Computed properties of Ba2CaNbO6 (C2/m)

The starting structure is a calculated one from the Alexandria database (agm002174586).

Structure relaxed by r2SCAN in our DFT code. Also run on that structure: the hybrid HSE06 (our DFT code). Relaxed separately: PBEsol (our DFT code) and the machine-learned potential MACE-MPA-0.

Computing times, on virtual CPUs of a shared AMD EPYC server
Method | k-points | One run
r2SCAN (our DFT code) | 7×7×6 | 1.7 min on 1 CPU
r2SCAN (GPAW) | 7×7×6 | not given
PBEsol (our DFT code) | 7×7×6 | 60 s on 1 CPU
r2SCAN-L (VASP) | 7×7×6 | not given
r2SCAN (our DFT code, second run) | 7×7×6 | 61 s on 1 CPU
HSE06 (our DFT code) | 7×7×6 | 3.4 min on 6 CPUs
HSE12s (our DFT code) | 7×7×6 | 1.7 min on 6 CPUs
MACE-MPA-0 | n/a | under 1 s on 1 CPU
One run is the wall time to compute the 10-atom cell from scratch, at fixed geometry with those k-points, plus any analysis of its bands, orbitals and charges, which differs between methods.

HSE06 tends to make a metal's bands too wide and its moments too large, so a GGA is often nearer to measurement. The density of states is a broadened average over interpolated bands, and can be 20% or more from the value at the Fermi level itself.

Property | Method and value
Formation energy (eV/atom) | r2SCAN gives −2.978, PBEsol gives −2.809, MACE-MPA-0 gives −2.828
Volume per atom (Å³) | r2SCAN gives 15.36, PBEsol gives 15.01, MACE-MPA-0 gives 15.90
Bulk modulus (GPa) | PBEsol gives 112
Density of states at E_F (states/eV per atom) | r2SCAN gives 0.93, HSE06 gives 0.72, PBEsol gives 0.96
Shear modulus (GPa) | PBEsol gives 40
Debye temperature from elasticity (K) | PBEsol gives 363

It has no band gap in r2SCAN, and the states at the Fermi level are mainly O p. It has none in HSE06 or HSE12s either.

At 0 K, PBEsol finds no imaginary vibration at the zone centre, though MACE-MPA-0 finds it unstable against strain.

The crystal is monoclinic (C2/m). Its primitive cell in POSCAR format:
Ba2CaNbO6
1.0
5.2009 -2.9981 0.0003
5.2009 2.9981 0.0003
-3.496 0 4.9267
O Ca Nb Ba
6 1 1 2
Direct
0.2683 0.2683 0.2204
0.7317 0.7317 0.7796
0.7584 0.2916 0.294
0.2416 0.7084 0.706
0.7084 0.2416 0.706
0.2916 0.7584 0.294
0 0 0
0.5 0.5 0.5
0.2496 0.2496 0.7478
0.7504 0.7504 0.2522